Trigonal VTi3C3N from first principles

The starting structure is that of Ti4C3N (R-3m), with 1/4 of the Ti replaced by V in one ordered arrangement.

The geometry is from r2SCAN (our DFT code, 500 eV cutoff) under symmetry constraints. Single-point runs followed with the hybrid HSE06 (our DFT code). Values from PBEsol (our DFT code) and the machine-learned potential PET-OMAD-S follow a separate relaxation.

Computing times, on virtual CPUs of a shared AMD EPYC server
Method | k-points | One run
r2SCAN (our DFT code) | 13×13×13 | 2 min on 1 CPU
r2SCAN (VASP) | 13×13×13 | not given
PBEsol (our DFT code) | 13×13×13 | 76 s on 1 CPU
MS-B86bl (VASP) | 13×13×13 | not given
r2SCAN (our DFT code, second run) | 13×13×13 | 55 s on 1 CPU
HSE06 (our DFT code) | 12×12×12 | 62 s on 16 CPUs
HISS (our DFT code) | 12×12×12 | 66 s on 16 CPUs
PET-OMAD-S | n/a | under 1 s on 1 CPU
PBEsol+DMFT (w2dynamics) | 14×14×14 | not given
One run is the wall time to compute the 8-atom cell from scratch, at fixed geometry with those k-points, plus any analysis of its bands, orbitals and charges, which differs between methods. DMFT's k-points and times are for primitive cells, which can have fewer atoms, and one run covers its bands and all the iterations of its loop.

The formation energy's elemental references include diamond-cubic C. HSE06 tends to make a metal's bands too wide and its moments too large, so a GGA is often nearer to measurement. The density of states is a broadened average over interpolated bands, and can be 20% or more from the value at the Fermi level itself.

The crystal is trigonal (R3m). Its primitive cell in POSCAR format:
VTi3C3N
1.0
-3.0129 0 0
1.5065 -2.6093 0
1.5065 0.8698 9.808
C N Ti V
3 1 3 1
Direct
0.5009 0.2504 0.7513
0.9956 0.4978 0.4933
0.5026 0.7513 0.2539
0.0014 0.0007 0.0021
0.7463 0.8731 0.6194
0.7547 0.3773 0.132
0.2489 0.6245 0.8734
0.2497 0.1248 0.3745

Property | r2SCAN | HSE06 | PBEsol | PET-OMAD-S
Formation energy (eV/atom) | −1.184 | n/a | −1.102 | −1.131
Volume per atom (Å³) | 9.64 | n/a | 9.43 | 9.41
Bulk modulus (GPa) | n/a | n/a | 291 | 260
Density of states at E_F (states/eV per atom) | 0.32 | 0.24 | 0.33 | n/a
Shear modulus (GPa) | n/a | n/a | 211 | 174
Debye temperature from elasticity (K) | n/a | n/a | 975 | 887
Highest phonon at Γ (cm⁻¹) | n/a | n/a | 731 | 718

It has no band gap in r2SCAN, and the states at the Fermi level are mainly Ti d and V d. It has none in HSE06 or HISS either. Dynamical mean-field theory (PBEsol+DMFT in w2dynamics; U = 4.6 eV and J = 0.57 eV on Ti d; U = 5.8 eV and J = 0.64 eV on V d; a static U of 6 eV on N p) describes the paramagnet at 600 K. Such results depend on U and J, and some true Mott insulators stay metals. The paramagnet is a Fermi liquid. It has a mass enhancement of 1.1 and no large unscreened d moment.

At 0 K, PBEsol finds no imaginary vibration at the zone centre.